Relaxed structures: Si5C2Ge3

Films of Si5C2Ge3 with (100) faces were cut to different thicknesses. Each has the bulk's composition, and bare surfaces. Indices refer to the conventional cell of the ordered crystal (I-4m2). The in-plane lattice was held at the bulk's, and all atoms relaxed.

The (100) surface of Si5C2Ge3 (I-4m2), 3.6 Å film, relaxed in PBEsol (VASP):
20
Lattice="3.5791 0 0 0 25.1356 0 0 0 14.7896" pbc="T T F"
Ge 0 6.81 5.173
Si 1.79 8.626 5.255
Ge 0 16.926 6.641
Si 0 9.486 6.695
C 0 11.292 7.015
Si 1.79 12.054 7.064
C 1.79 13.86 7.119
Ge 0 20.197 7.141
Si 0 5.508 7.209
Si 0 14.635 7.167
Si 1.79 2.067 7.623
Ge 1.79 7.629 7.649
Si 1.79 18.076 7.58
C 0 1.292 7.67
Si 0 24.622 7.726
C 1.79 23.86 7.775
Ge 1.79 4.358 8.149
Si 1.79 22.054 8.095
Si 0 21.194 9.534
Ge 1.79 19.378 9.616

The (100) surface of Si5C2Ge3 (I-4m2), 5.4 Å film, relaxed in PBEsol (VASP):
30
Lattice="3.5791 0 0 0 25.1356 0 0 0 16.5791" pbc="T T F"
Ge 0 6.013 5.936
Ge 0 21.61 5.936
Ge 0 15.828 6.013
C 0 1.037 6.718
C 0 11.975 6.719
Si 1.79 1.698 6.799
Si 1.79 12.599 6.885
Si 1.79 7.292 6.972
Si 1.79 17.123 7.009
Si 1.79 22.84 6.974
Si 0 0.024 8.29
Ge 1.79 3.629 8.29
Si 0 5.331 8.29
Ge 1.79 9.299 8.29
Si 0 10.977 8.29
C 1.79 13.868 8.29
Si 0 14.842 8.29
Ge 1.79 19.14 8.29
Si 0 20.858 8.29
C 1.79 24.187 8.29
Si 1.79 7.292 9.608
Si 1.79 17.123 9.57
Si 1.79 22.84 9.605
Si 1.79 12.599 9.695
Si 1.79 1.698 9.78
C 0 1.037 9.861
C 0 11.975 9.86
Ge 0 6.013 10.643
Ge 0 15.828 10.566
Ge 0 21.61 10.644

The (100) surface of Si5C2Ge3 (I-4m2), 7.2 Å film, relaxed in PBEsol (VASP):
40
Lattice="3.5791 0 0 0 25.1356 0 0 0 18.3687" pbc="T T F"
Ge 0 6.12 5.627
Ge 0 21.942 5.737
Ge 0 15.744 6.267
Si 1.79 1.764 6.839
C 0 11.905 6.786
C 0 1.038 6.906
Si 1.79 7.132 6.878
Si 1.79 12.49 6.979
Si 1.79 22.769 7.14
Si 1.79 16.963 7.188
Si 0 20.747 7.852
Si 0 5.404 8.021
Ge 1.79 3.723 8.132
Si 0 10.677 8.164
Ge 1.79 19.107 8.209
Ge 1.79 9.054 8.283
C 1.79 13.631 8.445
Si 0 14.567 8.423
Si 0 25.059 8.362
C 1.79 24.088 8.473
C 0 1.063 9.924
Si 1.79 1.999 9.945
C 0 11.52 9.896
Si 1.79 12.492 10.007
Ge 0 21.622 10.086
Ge 0 6.539 10.16
Ge 0 16.291 10.237
Si 1.79 23.244 10.205
Si 1.79 17.972 10.348
Si 1.79 8.18 10.516
Si 0 4.395 11.18
Si 0 10.201 11.228
Si 0 25.058 11.39
C 1.79 13.605 11.463
Si 0 14.332 11.529
Si 0 19.7 11.49
C 1.79 24.473 11.583
Ge 1.79 3.176 12.102
Ge 1.79 9.374 12.631
Ge 1.79 18.688 12.742
